Relaxed structures: ScIn2N3

In ScIn2N3, every In atom was replaced by Al or Ga. Each began in the structure of ScIn2N3, and the atoms and the lattice relaxed within its symmetry.

ScIn2N3 (Imm2), relaxed in r2SCAN:
{"group": "Imm2", "cell": {"a": 3.515, "b": 10.506, "c": 4.938}, "sites": [["In", "4d", 0, 0.3344, 0.9992], ["N", "2b", 0, 0.5, 0.7363], ["N", "4d", 0, 0.1625, 0.7565], ["Sc", "2a", 0, 0, 0.0022]]}

ScGa2N3 (Imm2), relaxed in r2SCAN:
{"group": "Imm2", "cell": {"a": 3.264, "b": 9.848, "c": 4.612}, "sites": [["Ga", "4d", 0, 0.3311, 0.001], ["N", "2b", 0, 0.5, 0.2253], ["N", "4d", 0, 0.1749, 0.2616], ["Sc", "2a", 0, 0, 0.9994]]}

ScGa2N3 (Imm2), held on the lattice of ScIn2N3, relaxed in r2SCAN:
{"group": "Imm2", "cell": {"a": 3.515, "b": 10.506, "c": 4.938}, "sites": [["Ga", "4d", 0, 0.3307, 0.0036], ["N", "2b", 0, 0.5, 0.2317], ["N", "4d", 0, 0.1734, 0.2584], ["Sc", "2a", 0, 0, 0.9944]]}
